Relaxed structures: ZrSeTe

The amount of As in ZrSeTe was varied, by putting it in place of one Te atom in cells of 24 and 12 atoms. In each cell the atoms and the lattice relaxed.

ZrSeTe (P-6m2), relaxed in PBE+D3(BJ) (VASP):
{"group": "P-6m2", "cell": {"a": 3.748, "c": 13.157}, "sites": [["Se", "2g", 0, 0, 0.1261], ["Te", "2i", "2/3", "1/3", 0.355], ["Zr", "1b", 0, 0, 0.5], ["Zr", "1e", "2/3", "1/3", 0]]}

As substituting for Te in ZrSeTe (P-6m2), 12.5% As, relaxed in PBE+D3(BJ) (VASP):
{"group": "P3m1", "cell": {"a": 7.572, "c": 13.023}, "sites": [["As", "1a", 0, 0, 0.5871], ["Se", "1c", "2/3", "1/3", 0.1294], ["Se", "1c", "2/3", "1/3", 0.8771], ["Se", "3d", 0.1647, 0.3294, 0.129], ["Se", "3d", 0.1674, 0.3348, 0.8754], ["Te", "1a", 0, 0, 0.3742], ["Te", "3d", 0.5008, 0.0016, 0.3521], ["Te", "3d", 0.5021, 0.0043, 0.6496], ["Zr", "1a", 0, 0, 0.9983], ["Zr", "1c", "2/3", "1/3", 0.4982], ["Zr", "3d", 0.1814, 0.3628, 0.502], ["Zr", "3d", 0.5, 0, 0.0037]]}

As substituting for Te in ZrSeTe (P-6m2), 25% As, relaxed in PBE+D3(BJ) (VASP):
12
Lattice="3.7869 0 0 -1.8934 3.2795 0 0 0 24.8643" pbc="T T T"
Zr -0.961 2.738 0.119
Se 0.932 1.645 1.773
Te -0.961 2.738 4.716
Zr 0.932 1.645 6.556
As -0.961 2.738 8.073
Se -0.961 2.738 10.539
Zr 2.826 0.552 12.177
Se -0.961 2.738 13.751
Te 2.826 0.552 16.73
Zr -0.961 2.738 18.622
Te 2.826 0.552 20.503
Se 0.932 1.645 23.339
